CaAlIn (Imma)

This crystal was derived from ScAl2 (Fd-3m) by replacing Sc by Ca, then making a 1 + 1 superlattice of Al and In (001) planes.

r2SCAN: meta-GGA DFT (VASP), gave the structure
PBEsol: plane-wave DFT (VASP), relaxed for itself
PET-OMat-S: machine-learned potential, relaxed for itself

Computing times, on virtual CPUs of a shared Intel Xeon server
Method | k-points | One run
r2SCAN (VASP) | 9×9×9 | not given
r2SCAN (GPAW) | 9×9×9 | 6.5 min on 8 CPUs
PBEsol (VASP) | 9×9×9 | not given
r2SCAN+rVV10 (VASP) | 9×9×9 | not given
PET-OMat-S | n/a | under 1 s on 1 CPU
One run is the wall time to compute the 6-atom cell from scratch, at fixed geometry with those k-points, plus any analysis of its bands, orbitals and charges, which differs between methods.

The density of states is a broadened average over interpolated bands, and can be 20% or more from the value at the Fermi level itself. The k-mesh alone can make changes of about 3% in the density of states, so its trend here is hardly resolved.

Property | r2SCAN | PBEsol | PET-OMat-S
Formation energy (eV/atom) | −0.389 | −0.354 | −0.327
Volume per atom (Å³) | 23.88 | 23.37 | 24.47
Bulk modulus (GPa) | n/a | n/a | 41
Density of states within 0.4 eV of E_F (states/eV per atom) | 0.45 | 0.49 | n/a

It has no band gap in r2SCAN.

At 0 K, PET-OMat-S finds no imaginary vibration in a supercell of 48 atoms.

The crystal is orthorhombic (Imma). Its primitive cell in extended XYZ format, in Å:
6
Lattice="6.0649 0 0 0 5.7104 0 -3.0325 -2.8552 4.1365" pbc="T T T"
In 1.516 2.855 1.034
In 4.549 2.855 1.034
Al 0 1.428 3.102
Al 0 -1.428 3.102
Ca 0 0 0.033
Ca 3.032 0 2.035